Relaxed structures: ScMnO3

In ScMnO3, every Sc atom was replaced by Y or Sb. Each began in the structure of ScMnO3, and the atoms and the lattice relaxed within its symmetry.

ScMnO3 (P63/mmc), spin-polarized, unstable to distortion according to a learned potential, relaxed in PBEsol (VASP):
{"group": "P6_3/mmc", "cell": {"a": 3.337, "c": 11.317}, "sites": [["Mn", "2c", "1/3", "2/3", 0.25], ["O", "2b", 0, 0, 0.25], ["O", "4f", "1/3", "2/3", 0.0826], ["Sc", "2a", 0, 0, 0]]}

YMnO3 (P63/mmc), spin-polarized, unstable to distortion according to a learned potential, relaxed in PBEsol (VASP):
{"group": "P6_3/mmc", "cell": {"a": 3.564, "c": 11.174}, "sites": [["Mn", "2c", "1/3", "2/3", 0.25], ["O", "2b", 0, 0, 0.25], ["O", "4f", "1/3", "2/3", 0.0841], ["Y", "2a", 0, 0, 0]]}

YMnO3 (P63/mmc), held on the lattice of ScMnO3, spin-polarized, relaxed in PBEsol (VASP):
{"group": "P6_3/mmc", "cell": {"a": 3.337, "c": 11.317}, "sites": [["Mn", "2c", "1/3", "2/3", 0.25], ["O", "2b", 0, 0, 0.25], ["O", "4f", "1/3", "2/3", 0.0882], ["Y", "2a", 0, 0, 0]]}
